Relaxed structures: PdPtTe2

The amount of Ag in PdPtTe2 was varied, by putting it in place of one Pt atom in cells of 32 and 16 atoms. In each cell the atoms and the lattice relaxed.

Ag substituting for Pt in PdPtTe2 (P21/m), 12.5% Ag, relaxed in PBEsol (VASP):
32
Lattice="4.6029 0 6.4864 -2.3002 7.9836 6.4863 -2.3002 -7.9836 6.4863" pbc="T T T"
Te -0.576 -2.999 4.553
Te -0.55 0.996 4.567
Pd 0.563 -1.011 5.788
Pd 0.578 2.994 5.796
Ag -1.755 -4.99 7.219
Pd 1.759 -2.992 7.162
Pt -1.734 -0.977 7.191
Pd 1.717 0.978 7.167
Pt -1.723 2.994 7.201
Pt -1.734 6.965 7.191
Te -0.505 -7.081 8.431
Te -0.505 -2.898 8.431
Te 2.879 -0.998 8.399
Te -0.577 1.001 8.407
Te -0.577 4.987 8.407
Te 2.715 2.994 8.459
Te -2.876 1.003 11.039
Te 0.582 -4.99 11.062
Te -2.85 -2.991 11.053
Te 0.568 -0.986 11.067
Te 0.567 2.994 11.058
Te 0.568 6.974 11.067
Pt 1.749 1.009 12.246
Pt 1.749 4.979 12.246
Pt 1.726 -7.008 12.252
Pt 1.726 -2.972 12.252
Pd -1.737 -0.985 12.274
Pd -1.732 2.994 12.286
Pd -0.541 0.996 13.648
Pd -0.583 -2.974 13.654
Te 0.579 -0.998 14.885
Te 0.574 2.994 14.885

Ag substituting for Pt in PdPtTe2 (P21/m), 25% Ag, relaxed in PBEsol (VASP):
16
Lattice="0 8.0086 0 2.3178 -4.0043 -6.4401 -4.6237 0 -6.4351" pbc="T T T"
Te -2.883 0.994 -8.358
Te -2.883 5.013 -8.358
Te 0.579 -1.001 -8.33
Te 0.566 3.003 -8.341
Pt 1.748 -3.021 -7.164
Pt 1.748 1.019 -7.164
Pd -1.741 -1.001 -7.126
Pd -1.74 3.003 -7.137
Pd -0.56 1.003 -5.776
Pd -0.56 5.003 -5.776
Ag -4.063 3.003 -5.718
Pt -4.05 7.008 -5.738
Te 0.582 3.003 -4.565
Te 0.458 -1.001 -4.468
Te -2.824 0.921 -4.492
Te -2.824 5.086 -4.492
